Relaxed structures from a DFT study of Cr on Mg's site in MgF2 (P42/mnm)

They can include metastable forms and reference structures, such as a clean host or a free molecule. Learned potentials proposed many of the starting structures, and made any amorphous part.

A periodic cell (CrF52Mg25, charge +2, atomic moments summing to 1.9 μB), relaxed in r2SCAN:
78
Lattice="9.2388 0 -3.0447 0 4.6194 -9.1341 4.6194 9.2388 0" pbc="T T T"
F 8.378 5.474 -10.795
Mg 6.858 7.002 -10.661
F 10.187 8.288 -10.675
F 10.179 12.946 -10.678
F 8.388 10.099 -10.637
Mg 11.492 11.491 -10.586
F 6.064 6 -9.164
F 10.634 6 -9.182
F 7.88 7.775 -9.165
F 12.475 12.478 -9.17
Mg 4.658 4.61 -9.138
F 1.284 5.924 -9.139
F 3.196 7.812 -9.143
Mg 9.283 9.17 -9.118
Mg 4.609 9.251 -9.141
F 10.645 10.608 -9.084
F 6.022 10.663 -9.14
F 7.849 12.455 -9.146
Cr 4.633 13.851 -9.135
Mg 9.245 4.619 -9.039
F 5.511 12.991 -7.754
F 3.694 5.526 -7.652
F 5.54 3.706 -7.603
F 8.318 5.509 -7.586
Mg 6.936 6.931 -7.605
Mg 2.395 6.977 -7.559
F 5.53 8.333 -7.645
F 10.175 8.293 -7.589
F 8.373 10.093 -7.615
F 3.71 10.178 -7.634
F 12.973 10.18 -7.637
Mg 7.033 11.471 -7.632
Mg 11.555 11.553 -7.588
F 3.187 3.25 -6.132
Mg 4.612 4.64 -6.103
Mg 9.229 4.6 -6.06
F 6.014 6.03 -6.094
F 10.637 5.988 -6.122
F 7.861 7.828 -6.085
F 3.242 7.866 -6.057
Mg 9.267 9.214 -6.074
Mg 4.649 9.256 -6.118
F 6.014 10.683 -6.137
F 7.867 3.17 -6.042
F 10.692 10.605 -6.048
Mg 2.322 2.304 -4.591
F 5.51 3.759 -4.563
F 3.704 5.561 -4.589
Mg 2.321 6.927 -4.566
Mg 6.941 6.927 -4.574
Mg 11.483 6.88 -4.62
F 5.558 8.349 -4.589
F 8.338 10.152 -4.574
Mg 6.851 2.377 -4.546
F 0.902 3.679 -4.546
F 10.171 3.682 -4.546
F 8.347 5.522 -4.533
F 10.181 8.327 -4.527
F 8.375 0.854 -4.429
F 3.233 3.249 -3.096
Mg 4.597 4.685 -3.061
Mg 4.625 9.245 -3.141
F 1.402 1.38 -3.009
F 6.031 1.397 -3.032
F 7.86 3.188 -3.038
Mg 9.27 4.605 -3.039
F 10.684 6.044 -3.035
F 6 6.079 -3.014
F 3.245 7.856 -2.996
F 7.814 7.855 -3.014
F 12.584 7.946 -3.042
Mg 9.22 9.246 -3.041
Mg 2.387 2.368 -1.594
F 3.696 0.909 -1.5
F 5.492 3.753 -1.542
F 3.695 5.571 -1.503
Mg 7.025 6.847 -1.518
F 5.507 8.373 -1.379

A periodic cell (CrF52Mg25, atomic moments summing to 3.5 μB), relaxed in r2SCAN:
78
Lattice="9.2388 0 -3.0447 0 4.6194 -9.1341 4.6194 9.2388 0" pbc="T T T"
F 10.153 8.323 -10.655
F 8.34 10.143 -10.652
F 10.156 12.951 -10.653
Mg 6.92 6.939 -10.645
Mg 11.545 11.546 -10.639
F 8.301 5.56 -10.523
Cr 0.002 4.619 -9.134
Mg 4.615 4.622 -9.133
Mg 9.241 4.617 -9.084
F 1.396 6.012 -9.135
F 5.991 6.039 -9.123
F 10.643 6.025 -9.123
F 3.212 7.831 -9.135
F 7.822 7.861 -9.123
Mg 4.619 9.24 -9.138
Mg 9.242 9.23 -9.129
F 10.633 10.635 -9.132
F 6.015 10.65 -9.137
F 7.829 12.463 -9.138
F 12.45 12.456 -9.122
F 5.524 3.713 -7.62
F 3.698 5.524 -7.609
F 8.33 5.538 -7.583
Mg 2.316 6.931 -7.597
Mg 6.928 6.931 -7.609
F 5.525 8.331 -7.62
F 10.151 8.326 -7.608
F 8.334 10.143 -7.615
F 3.709 10.154 -7.621
F 12.946 10.153 -7.644
Mg 6.944 11.537 -7.604
Mg 11.542 11.549 -7.607
F 0.946 3.674 -7.471
F 3.25 3.201 -6.08
F 7.818 3.245 -6.096
Mg 4.624 4.618 -6.091
Mg 9.237 4.616 -6.074
F 6.019 6.019 -6.09
F 10.641 6.013 -6.089
F 3.222 7.845 -6.09
F 7.845 7.838 -6.088
Mg 4.626 9.241 -6.105
Mg 9.239 9.24 -6.087
F 6.045 10.613 -6.082
F 10.613 10.657 -6.098
F 12.917 10.183 -4.708
Mg 2.321 2.309 -4.571
Mg 6.919 2.32 -4.574
F 5.529 3.715 -4.562
F 10.154 3.704 -4.557
F 3.712 5.531 -4.571
F 8.338 5.527 -4.558
Mg 2.312 6.929 -4.567
Mg 6.935 6.926 -4.569
Mg 11.547 6.926 -4.581
F 5.533 8.32 -4.595
F 10.165 8.333 -4.569
F 8.339 10.145 -4.559
F 0.916 3.704 -4.534
F 1.413 1.401 -3.056
F 6.041 5.996 -3.055
F 3.22 7.832 -3.056
F 7.872 7.819 -3.055
Mg 4.622 9.24 -3.095
F 6.034 1.394 -3.041
F 3.23 3.223 -3.046
F 7.849 3.207 -3.041
Mg 4.621 4.628 -3.049
Mg 9.244 4.617 -3.04
F 10.651 6.027 -3.043
F 12.467 7.846 -3.043
Mg 9.248 9.236 -3.045
F 5.562 8.298 -1.655
F 3.707 0.907 -1.525
Mg 2.318 2.312 -1.539
F 5.523 3.714 -1.526
F 3.71 5.534 -1.523
Mg 6.943 6.918 -1.533

A periodic cell (CrF52Mg25, charge -2, atomic moments summing to 3.8 μB), relaxed in r2SCAN:
78
Lattice="9.2388 0 -3.0447 0 4.6194 -9.1341 4.6194 9.2388 0" pbc="T T T"
F 8.351 10.137 -10.653
Mg 6.902 6.95 -10.635
F 10.148 8.322 -10.642
Mg 11.545 11.549 -10.641
F 10.147 12.952 -10.636
F 8.225 5.635 -10.334
Cr 0.002 4.62 -9.134
Mg 4.596 4.63 -9.133
Mg 9.236 4.62 -9.08
F 10.654 6.031 -9.103
F 1.482 6.086 -9.137
F 5.933 6.075 -9.098
F 3.235 7.862 -9.135
F 7.78 7.918 -9.1
Mg 9.24 9.23 -9.128
Mg 4.622 9.259 -9.136
F 6.043 10.626 -9.137
F 10.631 10.629 -9.13
F 7.849 12.444 -9.134
F 12.437 12.452 -9.102
F 12.948 10.156 -7.666
F 5.521 3.722 -7.631
F 3.702 5.524 -7.589
F 8.336 5.557 -7.56
Mg 2.312 6.929 -7.603
Mg 6.923 6.933 -7.611
F 5.519 8.331 -7.613
F 10.147 8.326 -7.606
F 8.34 10.141 -7.614
F 3.713 10.154 -7.608
Mg 6.953 11.529 -7.597
Mg 11.539 11.55 -7.607
F 1.007 3.599 -7.284
F 3.301 3.166 -6.059
F 7.774 3.301 -6.117
Mg 4.629 4.613 -6.092
Mg 9.236 4.618 -6.073
F 6.024 6.013 -6.089
F 10.643 6.011 -6.086
F 3.22 7.847 -6.092
F 7.839 7.844 -6.089
Mg 4.626 9.24 -6.105
Mg 9.234 9.244 -6.086
F 6.088 10.556 -6.061
F 10.562 10.691 -6.119
F 12.855 10.258 -4.895
Mg 2.324 2.308 -4.572
Mg 6.91 2.328 -4.581
F 5.522 3.716 -4.564
F 10.15 3.703 -4.57
F 3.717 5.531 -4.573
F 8.344 5.526 -4.565
Mg 2.312 6.928 -4.567
Mg 6.94 6.924 -4.567
Mg 11.552 6.929 -4.576
F 5.527 8.301 -4.618
F 10.162 8.334 -4.589
F 0.915 3.702 -4.513
F 8.342 10.136 -4.548
F 1.426 1.405 -3.076
F 6.083 5.94 -3.078
F 3.209 7.826 -3.076
F 7.929 7.783 -3.079
Mg 4.627 9.237 -3.098
F 6.013 1.413 -3.044
F 3.232 3.228 -3.048
F 7.821 3.231 -3.041
Mg 4.623 4.628 -3.05
Mg 9.241 4.598 -3.042
F 10.629 5.996 -3.043
F 12.381 7.772 -3.041
Mg 9.268 9.227 -3.045
F 5.636 8.221 -1.844
F 3.716 0.906 -1.543
Mg 2.318 2.308 -1.537
F 5.512 3.72 -1.525
F 3.715 5.535 -1.536
Mg 6.961 6.908 -1.543

A periodic cell (CrF52Mg25, charge -1, atomic moments summing to 4.1 μB), relaxed in r2SCAN:
78
Lattice="9.2388 0 -3.0447 0 4.6194 -9.1341 4.6194 9.2388 0" pbc="T T T"
F 8.348 10.136 -10.653
Mg 6.901 6.95 -10.634
F 10.15 8.326 -10.642
Mg 11.544 11.548 -10.641
F 10.146 12.951 -10.636
F 8.223 5.631 -10.34
Cr 0.002 4.62 -9.134
Mg 4.596 4.63 -9.133
Mg 9.236 4.621 -9.081
F 10.652 6.037 -9.103
F 1.485 6.088 -9.137
F 5.932 6.076 -9.099
F 3.238 7.863 -9.136
F 7.783 7.914 -9.1
Mg 9.24 9.229 -9.128
Mg 4.623 9.26 -9.136
F 6.041 10.629 -9.138
F 10.629 10.629 -9.131
F 7.851 12.443 -9.134
F 12.438 12.449 -9.103
F 12.944 10.152 -7.666
F 5.521 3.722 -7.631
F 3.703 5.524 -7.589
F 8.334 5.557 -7.56
Mg 2.313 6.929 -7.603
Mg 6.922 6.933 -7.611
F 5.52 8.332 -7.614
F 10.148 8.328 -7.605
F 8.339 10.14 -7.616
F 3.71 10.15 -7.609
Mg 6.953 11.529 -7.596
Mg 11.54 11.549 -7.607
F 1.013 3.605 -7.287
F 3.303 3.165 -6.058
F 7.776 3.299 -6.116
Mg 4.63 4.612 -6.092
Mg 9.236 4.618 -6.073
F 6.022 6.014 -6.089
F 10.641 6.012 -6.085
F 3.221 7.845 -6.092
F 7.84 7.843 -6.089
Mg 4.627 9.239 -6.105
Mg 9.232 9.246 -6.087
F 6.086 10.558 -6.062
F 10.56 10.692 -6.12
F 12.85 10.252 -4.891
Mg 2.324 2.308 -4.571
Mg 6.909 2.328 -4.582
F 5.524 3.718 -4.562
F 10.152 3.707 -4.569
F 3.714 5.529 -4.573
F 8.343 5.525 -4.565
Mg 2.312 6.928 -4.566
Mg 6.94 6.925 -4.567
Mg 11.55 6.928 -4.575
F 5.528 8.301 -4.618
F 10.161 8.334 -4.59
F 0.919 3.705 -4.512
F 8.342 10.135 -4.547
F 1.425 1.408 -3.075
F 6.08 5.943 -3.078
F 3.211 7.821 -3.075
F 7.931 7.782 -3.08
Mg 4.628 9.237 -3.097
F 6.012 1.414 -3.044
F 3.234 3.228 -3.047
F 7.822 3.229 -3.04
Mg 4.623 4.628 -3.05
Mg 9.24 4.598 -3.042
F 10.626 5.995 -3.043
F 12.378 7.769 -3.04
Mg 9.267 9.227 -3.045
F 5.639 8.226 -1.838
F 3.718 0.907 -1.542
Mg 2.319 2.309 -1.537
F 5.515 3.722 -1.525
F 3.713 5.532 -1.536
Mg 6.961 6.908 -1.544

A periodic cell (CrF52Mg25, charge +1, atomic moments summing to 2.7 μB), relaxed in r2SCAN:
78
Lattice="9.2388 0 -3.0447 0 4.6194 -9.1341 4.6194 9.2388 0" pbc="T T T"
F 8.364 5.502 -10.727
Mg 6.904 6.963 -10.661
F 10.172 8.311 -10.666
F 10.167 12.945 -10.666
F 8.359 10.128 -10.648
Mg 11.533 11.525 -10.627
F 6.054 6.005 -9.151
F 10.641 6.006 -9.155
F 7.869 7.805 -9.15
Cr 0.01 4.618 -9.134
Mg 4.644 4.614 -9.136
Mg 9.248 4.617 -9.085
F 1.364 5.968 -9.137
F 3.211 7.82 -9.138
Mg 4.618 9.239 -9.137
Mg 9.267 9.209 -9.128
F 6.023 10.649 -9.136
F 10.649 10.628 -9.114
F 7.844 12.46 -9.139
F 12.473 12.467 -9.149
F 5.515 12.972 -7.684
F 5.54 3.705 -7.606
F 3.712 5.529 -7.63
F 8.332 5.519 -7.6
Mg 2.35 6.945 -7.59
Mg 6.939 6.929 -7.608
F 5.538 8.329 -7.629
F 10.167 8.314 -7.603
F 8.354 10.126 -7.613
F 3.714 10.158 -7.624
F 12.964 10.158 -7.622
Mg 6.979 11.512 -7.622
Mg 11.558 11.549 -7.601
F 3.203 3.237 -6.111
F 7.863 3.192 -6.067
Mg 4.62 4.63 -6.096
Mg 9.243 4.612 -6.072
F 6.024 6.022 -6.091
F 10.645 6.009 -6.101
F 3.234 7.845 -6.078
F 7.854 7.834 -6.088
Mg 4.636 9.243 -6.106
Mg 9.258 9.226 -6.083
F 10.675 10.619 -6.068
F 6.015 10.664 -6.112
Mg 2.32 2.306 -4.577
Mg 6.899 2.344 -4.557
F 0.913 3.696 -4.557
F 5.524 3.73 -4.565
F 10.165 3.696 -4.555
F 3.711 5.542 -4.575
F 8.342 5.527 -4.55
Mg 2.32 6.928 -4.567
Mg 6.94 6.926 -4.571
Mg 11.529 6.909 -4.589
F 5.547 8.337 -4.579
F 8.338 10.151 -4.572
F 8.364 0.883 -4.495
F 10.167 8.326 -4.549
F 3.229 3.228 -3.064
Mg 4.612 4.646 -3.051
Mg 4.63 9.238 -3.094
F 1.406 1.386 -3.03
F 6.034 1.396 -3.041
F 7.856 3.207 -3.042
Mg 9.261 4.616 -3.041
F 10.668 6.035 -3.041
F 6.01 6.051 -3.029
F 3.238 7.848 -3.023
F 7.826 7.849 -3.029
F 12.515 7.886 -3.042
Mg 9.235 9.241 -3.043
Mg 2.346 2.33 -1.551
F 3.713 0.91 -1.513
F 5.519 3.727 -1.53
F 3.707 5.544 -1.512
Mg 6.975 6.892 -1.518
F 5.514 8.353 -1.452

A periodic cell (CrF52Mg25, charge +3, atomic moments summing to 0.9 μB), relaxed in r2SCAN:
78
Lattice="9.2388 0 -3.0447 0 4.6194 -9.1341 4.6194 9.2388 0" pbc="T T T"
F 8.379 5.481 -10.792
Mg 6.86 7 -10.666
F 10.187 8.295 -10.669
F 10.179 12.945 -10.67
F 8.387 10.111 -10.644
Mg 11.489 11.49 -10.579
F 6.052 6.004 -9.161
F 10.635 6 -9.165
F 7.873 7.784 -9.159
F 12.474 12.476 -9.16
Cr 0.01 4.622 -9.131
Mg 4.647 4.613 -9.142
F 1.296 5.904 -9.137
F 3.196 7.805 -9.14
Mg 4.606 9.246 -9.14
Mg 9.271 9.179 -9.126
F 6.024 10.649 -9.141
F 10.642 10.608 -9.074
F 7.855 12.45 -9.139
Mg 9.245 4.618 -9.044
F 5.499 12.988 -7.746
F 5.543 3.71 -7.602
F 3.7 5.53 -7.638
F 8.317 5.513 -7.583
Mg 6.932 6.929 -7.616
Mg 2.386 6.975 -7.555
F 5.53 8.327 -7.631
F 10.17 8.298 -7.592
F 8.364 10.095 -7.608
F 3.703 10.17 -7.63
F 12.972 10.175 -7.627
Mg 7.016 11.476 -7.635
Mg 11.563 11.557 -7.588
F 3.197 3.236 -6.126
Mg 4.605 4.631 -6.103
Mg 9.239 4.594 -6.063
F 6.015 6.026 -6.091
F 10.636 5.992 -6.125
F 7.864 7.828 -6.088
F 3.243 7.862 -6.054
Mg 9.274 9.224 -6.073
Mg 4.639 9.261 -6.116
F 10.682 10.619 -6.052
F 6.016 10.671 -6.134
F 7.863 3.184 -6.047
Mg 2.315 2.298 -4.591
F 0.907 3.682 -4.553
F 10.176 3.686 -4.55
F 5.515 3.759 -4.57
F 3.709 5.558 -4.586
Mg 2.32 6.928 -4.566
Mg 6.947 6.926 -4.563
Mg 11.491 6.879 -4.625
F 5.562 8.343 -4.596
F 8.335 10.144 -4.577
Mg 6.864 2.378 -4.543
F 8.349 5.528 -4.547
F 10.179 8.325 -4.538
F 8.38 0.863 -4.434
F 3.236 3.246 -3.104
Mg 4.606 4.676 -3.053
Mg 4.635 9.239 -3.137
F 1.406 1.379 -3.019
F 6.022 1.405 -3.041
F 7.855 3.208 -3.039
Mg 9.275 4.608 -3.039
F 6.003 6.073 -3.02
F 10.685 6.051 -3.039
F 3.246 7.855 -3.012
F 7.824 7.852 -3.018
F 12.583 7.951 -3.044
Mg 9.231 9.242 -3.035
Mg 2.388 2.365 -1.598
F 3.699 0.91 -1.508
F 5.493 3.745 -1.535
F 3.692 5.561 -1.508
Mg 7.02 6.853 -1.514
F 5.497 8.373 -1.385

A periodic cell (CrF52Mg25, charge +3, atomic moments summing to 2.8 μB), relaxed in r2SCAN:
78
Lattice="9.2388 0 -3.0447 0 4.6194 -9.1341 4.6194 9.2388 0" pbc="T T T"
F 8.378 5.485 -10.799
Mg 6.864 7 -10.666
F 10.185 8.29 -10.672
F 10.184 12.95 -10.675
F 8.383 10.106 -10.64
Mg 11.495 11.495 -10.588
F 6.058 6.002 -9.162
F 10.633 6.002 -9.173
F 7.879 7.777 -9.161
F 12.476 12.476 -9.165
Cr 0.01 4.618 -9.133
Mg 4.651 4.611 -9.142
F 1.297 5.907 -9.138
F 3.198 7.805 -9.14
Mg 4.606 9.247 -9.14
Mg 9.275 9.176 -9.125
F 10.639 10.614 -9.079
F 6.017 10.656 -9.138
F 7.851 12.454 -9.14
Mg 9.246 4.618 -9.049
F 5.503 12.991 -7.75
F 5.545 3.711 -7.603
F 3.695 5.524 -7.644
F 8.316 5.511 -7.584
Mg 6.934 6.929 -7.615
Mg 2.385 6.97 -7.56
F 5.532 8.33 -7.635
F 10.173 8.3 -7.59
F 8.361 10.093 -7.61
F 3.704 10.172 -7.631
F 12.969 10.17 -7.628
Mg 7.013 11.478 -7.634
Mg 11.564 11.557 -7.591
F 3.193 3.238 -6.126
Mg 4.605 4.631 -6.104
Mg 9.238 4.595 -6.062
F 6.014 6.028 -6.092
F 10.636 5.992 -6.123
F 7.866 7.827 -6.087
F 3.243 7.863 -6.056
Mg 9.274 9.224 -6.074
Mg 4.641 9.26 -6.117
F 10.685 10.617 -6.052
F 6.008 10.681 -6.131
F 7.871 3.175 -6.048
Mg 2.314 2.298 -4.588
F 0.908 3.684 -4.551
F 5.517 3.762 -4.568
F 3.706 5.555 -4.588
Mg 2.32 6.928 -4.567
Mg 6.945 6.926 -4.564
Mg 11.493 6.884 -4.619
F 5.564 8.345 -4.595
F 8.332 10.144 -4.576
Mg 6.866 2.377 -4.545
F 10.175 3.684 -4.548
F 8.347 5.526 -4.544
F 10.185 8.332 -4.536
F 8.377 0.864 -4.429
F 3.239 3.242 -3.1
Mg 4.604 4.678 -3.054
Mg 4.633 9.237 -3.131
F 1.403 1.379 -3.014
F 6.028 1.401 -3.038
F 7.86 3.2 -3.041
Mg 9.273 4.608 -3.038
F 5.999 6.078 -3.017
F 10.68 6.051 -3.038
F 3.247 7.853 -3.006
F 7.821 7.852 -3.016
F 12.582 7.948 -3.041
Mg 9.228 9.244 -3.037
Mg 2.383 2.36 -1.59
F 3.694 0.906 -1.505
F 5.495 3.749 -1.538
F 3.693 5.564 -1.506
Mg 7.015 6.854 -1.512
F 5.501 8.371 -1.38

A periodic cell (CrF52Mg25, charge +2, net moment 2 μB), relaxed in HSE06:
78
Lattice="9.2388 0 -3.0447 0 4.6194 -9.1341 4.6194 9.2388 0" pbc="T T T"
F 8.386 5.474 -10.806
Mg 6.853 7.008 -10.661
F 10.187 8.287 -10.675
F 10.18 12.945 -10.675
F 8.389 10.099 -10.64
Mg 11.491 11.489 -10.58
F 6.063 6.003 -9.165
F 10.632 5.996 -9.178
F 7.877 7.775 -9.165
F 12.476 12.477 -9.166
Mg 4.656 4.612 -9.139
F 1.282 5.895 -9.138
F 3.19 7.805 -9.143
Mg 9.282 9.169 -9.119
Mg 4.607 9.25 -9.14
F 10.646 10.608 -9.083
F 6.028 10.658 -9.141
F 7.852 12.45 -9.146
Cr 4.629 13.855 -9.134
Mg 9.246 4.616 -9.033
F 5.497 12.997 -7.766
F 3.696 5.53 -7.651
F 5.541 3.707 -7.604
F 8.32 5.506 -7.586
Mg 6.935 6.931 -7.605
Mg 2.395 6.977 -7.553
F 5.528 8.333 -7.645
F 10.175 8.294 -7.591
F 8.374 10.093 -7.614
F 3.708 10.176 -7.634
F 12.974 10.176 -7.634
Mg 7.034 11.469 -7.633
Mg 11.554 11.552 -7.585
F 3.189 3.247 -6.134
Mg 4.611 4.643 -6.106
Mg 9.229 4.598 -6.058
F 6.016 6.031 -6.094
F 10.637 5.99 -6.122
F 7.861 7.826 -6.085
F 3.242 7.865 -6.057
Mg 9.268 9.212 -6.073
Mg 4.65 9.257 -6.121
F 6.017 10.682 -6.138
F 7.863 3.172 -6.04
F 10.69 10.608 -6.045
Mg 2.324 2.304 -4.594
F 5.505 3.762 -4.564
F 3.704 5.56 -4.588
Mg 2.32 6.928 -4.567
Mg 6.942 6.926 -4.573
Mg 11.484 6.879 -4.626
F 5.557 8.35 -4.59
F 8.338 10.149 -4.574
Mg 6.845 2.386 -4.546
F 0.904 3.68 -4.547
F 10.171 3.68 -4.545
F 8.349 5.522 -4.534
F 10.182 8.325 -4.529
F 8.384 0.858 -4.416
F 3.232 3.247 -3.096
Mg 4.597 4.686 -3.059
Mg 4.629 9.243 -3.146
F 1.402 1.379 -3.013
F 6.028 1.404 -3.033
F 7.853 3.194 -3.038
Mg 9.272 4.605 -3.04
F 10.688 6.05 -3.036
F 6.003 6.079 -3.014
F 3.246 7.859 -3
F 7.816 7.852 -3.013
F 12.595 7.962 -3.041
Mg 9.223 9.243 -3.04
Mg 2.388 2.366 -1.599
F 3.698 0.91 -1.504
F 5.49 3.755 -1.539
F 3.693 5.569 -1.503
Mg 7.026 6.846 -1.518
F 5.495 8.38 -1.369

A periodic cell (CrF52Mg25, charge +1, net moment 3 μB), relaxed in HSE06:
78
Lattice="9.2388 0 -3.0447 0 4.6194 -9.1341 4.6194 9.2388 0" pbc="T T T"
F 8.364 5.502 -10.727
Mg 6.904 6.963 -10.661
F 10.172 8.311 -10.666
F 10.167 12.945 -10.666
F 8.359 10.128 -10.648
Mg 11.533 11.525 -10.627
F 6.054 6.005 -9.151
F 10.641 6.006 -9.155
F 7.869 7.805 -9.15
Cr 0.01 4.618 -9.134
Mg 4.644 4.614 -9.136
Mg 9.248 4.617 -9.085
F 1.364 5.968 -9.137
F 3.211 7.82 -9.138
Mg 4.618 9.239 -9.137
Mg 9.267 9.209 -9.128
F 6.023 10.649 -9.136
F 10.649 10.628 -9.114
F 7.844 12.46 -9.139
F 12.473 12.467 -9.149
F 5.515 12.972 -7.684
F 5.54 3.705 -7.606
F 3.712 5.529 -7.63
F 8.332 5.519 -7.6
Mg 2.35 6.945 -7.59
Mg 6.939 6.929 -7.608
F 5.538 8.329 -7.629
F 10.167 8.314 -7.603
F 8.354 10.126 -7.613
F 3.714 10.158 -7.624
F 12.964 10.158 -7.622
Mg 6.979 11.512 -7.622
Mg 11.558 11.549 -7.601
F 3.203 3.237 -6.111
F 7.863 3.192 -6.067
Mg 4.62 4.63 -6.096
Mg 9.243 4.612 -6.072
F 6.024 6.022 -6.091
F 10.645 6.009 -6.101
F 3.234 7.845 -6.078
F 7.854 7.834 -6.088
Mg 4.636 9.243 -6.106
Mg 9.258 9.226 -6.083
F 10.675 10.619 -6.068
F 6.015 10.664 -6.112
Mg 2.32 2.306 -4.577
Mg 6.899 2.344 -4.557
F 0.913 3.696 -4.557
F 5.524 3.73 -4.565
F 10.165 3.696 -4.555
F 3.711 5.542 -4.575
F 8.342 5.527 -4.55
Mg 2.32 6.928 -4.567
Mg 6.94 6.926 -4.571
Mg 11.529 6.909 -4.589
F 5.547 8.337 -4.579
F 8.338 10.151 -4.572
F 8.364 0.883 -4.495
F 10.167 8.326 -4.549
F 3.229 3.228 -3.064
Mg 4.612 4.646 -3.051
Mg 4.63 9.238 -3.094
F 1.406 1.386 -3.03
F 6.034 1.396 -3.041
F 7.856 3.207 -3.042
Mg 9.261 4.616 -3.041
F 10.668 6.035 -3.041
F 6.01 6.051 -3.029
F 3.238 7.848 -3.023
F 7.826 7.849 -3.029
F 12.515 7.886 -3.042
Mg 9.235 9.241 -3.043
Mg 2.346 2.33 -1.551
F 3.713 0.91 -1.513
F 5.519 3.727 -1.53
F 3.707 5.544 -1.512
Mg 6.975 6.892 -1.518
F 5.514 8.353 -1.452

A periodic cell (CrF52Mg25, net moment 4 μB), relaxed in HSE06:
78
Lattice="9.2388 0 -3.0447 0 4.6194 -9.1341 4.6194 9.2388 0" pbc="T T T"
F 10.153 8.323 -10.655
F 8.34 10.143 -10.652
F 10.156 12.951 -10.653
Mg 6.92 6.939 -10.645
Mg 11.545 11.546 -10.639
F 8.301 5.56 -10.523
Cr 0.002 4.619 -9.134
Mg 4.615 4.622 -9.133
Mg 9.241 4.617 -9.084
F 1.396 6.012 -9.135
F 5.991 6.039 -9.123
F 10.643 6.025 -9.123
F 3.212 7.831 -9.135
F 7.822 7.861 -9.123
Mg 4.619 9.24 -9.138
Mg 9.242 9.23 -9.129
F 10.633 10.635 -9.132
F 6.015 10.65 -9.137
F 7.829 12.463 -9.138
F 12.45 12.456 -9.122
F 5.524 3.713 -7.62
F 3.698 5.524 -7.609
F 8.33 5.538 -7.583
Mg 2.316 6.931 -7.597
Mg 6.928 6.931 -7.609
F 5.525 8.331 -7.62
F 10.151 8.326 -7.608
F 8.334 10.143 -7.615
F 3.709 10.154 -7.621
F 12.946 10.153 -7.644
Mg 6.944 11.537 -7.604
Mg 11.542 11.549 -7.607
F 0.946 3.674 -7.471
F 3.25 3.201 -6.08
F 7.818 3.245 -6.096
Mg 4.624 4.618 -6.091
Mg 9.237 4.616 -6.074
F 6.019 6.019 -6.09
F 10.641 6.013 -6.089
F 3.222 7.845 -6.09
F 7.845 7.838 -6.088
Mg 4.626 9.241 -6.105
Mg 9.239 9.24 -6.087
F 6.045 10.613 -6.082
F 10.613 10.657 -6.098
F 12.917 10.183 -4.708
Mg 2.321 2.309 -4.571
Mg 6.919 2.32 -4.574
F 5.529 3.715 -4.562
F 10.154 3.704 -4.557
F 3.712 5.531 -4.571
F 8.338 5.527 -4.558
Mg 2.312 6.929 -4.567
Mg 6.935 6.926 -4.569
Mg 11.547 6.926 -4.581
F 5.533 8.32 -4.595
F 10.165 8.333 -4.569
F 8.339 10.145 -4.559
F 0.916 3.704 -4.534
F 1.413 1.401 -3.056
F 6.041 5.996 -3.055
F 3.22 7.832 -3.056
F 7.872 7.819 -3.055
Mg 4.622 9.24 -3.095
F 6.034 1.394 -3.041
F 3.23 3.223 -3.046
F 7.849 3.207 -3.041
Mg 4.621 4.628 -3.049
Mg 9.244 4.617 -3.04
F 10.651 6.027 -3.043
F 12.467 7.846 -3.043
Mg 9.248 9.236 -3.045
F 5.562 8.298 -1.655
F 3.707 0.907 -1.525
Mg 2.318 2.312 -1.539
F 5.523 3.714 -1.526
F 3.71 5.534 -1.523
Mg 6.943 6.918 -1.533

A periodic cell (CrF52Mg25, charge -1, net moment 5 μB), relaxed in HSE06:
78
Lattice="9.2388 0 -3.0447 0 4.6194 -9.1341 4.6194 9.2388 0" pbc="T T T"
F 8.345 10.134 -10.652
Mg 6.903 6.947 -10.635
F 10.146 8.326 -10.639
Mg 11.539 11.543 -10.643
F 10.142 12.951 -10.634
F 8.22 5.633 -10.337
Cr 0.002 4.619 -9.134
Mg 4.595 4.634 -9.131
Mg 9.235 4.62 -9.089
F 10.654 6.04 -9.106
F 1.501 6.103 -9.137
F 5.929 6.08 -9.099
F 3.245 7.872 -9.136
F 7.779 7.918 -9.101
Mg 9.237 9.23 -9.127
Mg 4.627 9.264 -9.137
F 6.037 10.639 -9.137
F 10.627 10.63 -9.13
F 12.433 12.444 -9.106
F 7.845 12.45 -9.135
F 12.948 10.149 -7.667
F 5.522 3.723 -7.633
F 3.703 5.523 -7.585
F 8.337 5.555 -7.561
Mg 2.318 6.935 -7.605
Mg 6.924 6.931 -7.613
F 5.523 8.336 -7.615
F 10.145 8.329 -7.605
F 8.336 10.143 -7.617
F 3.714 10.151 -7.608
Mg 6.951 11.535 -7.595
Mg 11.541 11.547 -7.604
F 1.013 3.606 -7.288
F 3.306 3.165 -6.057
F 7.774 3.299 -6.115
Mg 4.634 4.611 -6.091
Mg 9.233 4.618 -6.073
F 6.025 6.016 -6.089
F 10.642 6.011 -6.087
F 3.222 7.847 -6.091
F 7.838 7.841 -6.089
Mg 4.63 9.239 -6.105
Mg 9.229 9.246 -6.087
F 6.089 10.558 -6.063
F 10.557 10.693 -6.121
F 12.85 10.251 -4.89
Mg 2.321 2.311 -4.574
Mg 6.912 2.322 -4.583
F 5.527 3.715 -4.561
F 10.149 3.706 -4.57
F 3.717 5.528 -4.573
F 8.34 5.522 -4.563
Mg 2.312 6.929 -4.567
Mg 6.939 6.926 -4.565
Mg 11.545 6.922 -4.573
F 5.526 8.302 -4.617
F 10.16 8.335 -4.593
F 0.915 3.708 -4.511
F 8.341 10.134 -4.545
F 1.43 1.413 -3.072
Mg 4.626 4.627 -3.051
F 6.084 5.94 -3.077
F 3.208 7.818 -3.072
F 7.934 7.778 -3.079
Mg 4.628 9.237 -3.09
F 6.018 1.407 -3.043
F 3.236 3.227 -3.048
F 7.826 3.219 -3.041
Mg 9.236 4.593 -3.041
F 10.618 5.985 -3.043
F 12.363 7.754 -3.041
Mg 9.268 9.224 -3.047
F 5.642 8.224 -1.841
F 3.721 0.906 -1.544
Mg 2.324 2.315 -1.535
F 5.518 3.723 -1.526
F 3.716 5.532 -1.539
Mg 6.96 6.911 -1.543
